Relaxed structures: In5Ga3Se6S2

A uniaxial stress strained In5Ga3Se6S2 along [0001]. Positive strain is tensile. Indices refer to the conventional cell of the ordered crystal (P3m1). The atoms and the rest of the lattice relaxed, so that the only stress is the imposed one.

In5Ga3Se6S2 (P3m1), -1.6% uniaxial strain along [0001], relaxed in PBE+D3(BJ) (VASP):
{"group": "P3m1", "cell": {"a": 3.899, "c": 32.161}, "sites": [["Ga", "1a", 0, 0, 0.3265], ["Ga", "1c", "2/3", "1/3", 0.0871], ["Ga", "1c", "2/3", "1/3", 0.163], ["In", "1a", 0, 0, 0.4078], ["In", "1a", 0, 0, 0.8386], ["In", "1a", 0, 0, 0.9251], ["In", "1c", "2/3", "1/3", 0.5836], ["In", "1c", "2/3", "1/3", 0.6701], ["S", "1a", 0, 0, 0.7065], ["S", "1c", "2/3", "1/3", 0.9615], ["Se", "1a", 0, 0, 0.0526], ["Se", "1a", 0, 0, 0.1977], ["Se", "1a", 0, 0, 0.5414], ["Se", "1c", "2/3", "1/3", 0.2916], ["Se", "1c", "2/3", "1/3", 0.45], ["Se", "1c", "2/3", "1/3", 0.7966]]}

In5Ga3Se6S2 (P3m1), -0.8% uniaxial strain along [0001], relaxed in PBE+D3(BJ) (VASP):
{"group": "P3m1", "cell": {"a": 3.895, "c": 32.423}, "sites": [["Ga", "1a", 0, 0, 0.327], ["Ga", "1c", "2/3", "1/3", 0.0873], ["Ga", "1c", "2/3", "1/3", 0.1628], ["In", "1a", 0, 0, 0.4078], ["In", "1a", 0, 0, 0.8388], ["In", "1a", 0, 0, 0.9247], ["In", "1c", "2/3", "1/3", 0.5839], ["In", "1c", "2/3", "1/3", 0.6698], ["S", "1a", 0, 0, 0.7061], ["S", "1c", "2/3", "1/3", 0.961], ["Se", "1a", 0, 0, 0.0529], ["Se", "1a", 0, 0, 0.1973], ["Se", "1a", 0, 0, 0.5419], ["Se", "1c", "2/3", "1/3", 0.2922], ["Se", "1c", "2/3", "1/3", 0.4498], ["Se", "1c", "2/3", "1/3", 0.7969]]}

In5Ga3Se6S2 (P3m1), +0.8% uniaxial strain along [0001], relaxed in PBE+D3(BJ) (VASP):
{"group": "P3m1", "cell": {"a": 3.887, "c": 32.946}, "sites": [["Ga", "1a", 0, 0, 0.3277], ["Ga", "1c", "2/3", "1/3", 0.0877], ["Ga", "1c", "2/3", "1/3", 0.1622], ["In", "1a", 0, 0, 0.4074], ["In", "1a", 0, 0, 0.8391], ["In", "1a", 0, 0, 0.9239], ["In", "1c", "2/3", "1/3", 0.5845], ["In", "1c", "2/3", "1/3", 0.6693], ["S", "1a", 0, 0, 0.7053], ["S", "1c", "2/3", "1/3", 0.96], ["Se", "1a", 0, 0, 0.0536], ["Se", "1a", 0, 0, 0.1965], ["Se", "1a", 0, 0, 0.5429], ["Se", "1c", "2/3", "1/3", 0.2932], ["Se", "1c", "2/3", "1/3", 0.449], ["Se", "1c", "2/3", "1/3", 0.7976]]}

In5Ga3Se6S2 (P3m1), +1.6% uniaxial strain along [0001], relaxed in PBE+D3(BJ) (VASP):
{"group": "P3m1", "cell": {"a": 3.885, "c": 33.207}, "sites": [["Ga", "1a", 0, 0, 0.3281], ["Ga", "1c", "2/3", "1/3", 0.088], ["Ga", "1c", "2/3", "1/3", 0.1619], ["In", "1a", 0, 0, 0.4073], ["In", "1a", 0, 0, 0.8393], ["In", "1a", 0, 0, 0.9236], ["In", "1c", "2/3", "1/3", 0.5847], ["In", "1c", "2/3", "1/3", 0.6689], ["S", "1a", 0, 0, 0.7048], ["S", "1c", "2/3", "1/3", 0.9594], ["Se", "1a", 0, 0, 0.054], ["Se", "1a", 0, 0, 0.1961], ["Se", "1a", 0, 0, 0.5433], ["Se", "1c", "2/3", "1/3", 0.2938], ["Se", "1c", "2/3", "1/3", 0.4487], ["Se", "1c", "2/3", "1/3", 0.798]]}

In5Ga3Se6S2 (P3m1), +1.6% uniaxial strain along [0001], other dimensions held, relaxed in PBE+D3(BJ) (VASP):
{"group": "P3m1", "cell": {"a": 3.891, "c": 33.207}, "sites": [["Ga", "1a", 0, 0, 0.3281], ["Ga", "1c", "2/3", "1/3", 0.088], ["Ga", "1c", "2/3", "1/3", 0.1619], ["In", "1a", 0, 0, 0.4073], ["In", "1a", 0, 0, 0.8393], ["In", "1a", 0, 0, 0.9236], ["In", "1c", "2/3", "1/3", 0.5847], ["In", "1c", "2/3", "1/3", 0.6689], ["S", "1a", 0, 0, 0.7047], ["S", "1c", "2/3", "1/3", 0.9593], ["Se", "1a", 0, 0, 0.0541], ["Se", "1a", 0, 0, 0.196], ["Se", "1a", 0, 0, 0.5434], ["Se", "1c", "2/3", "1/3", 0.2939], ["Se", "1c", "2/3", "1/3", 0.4486], ["Se", "1c", "2/3", "1/3", 0.7981]]}
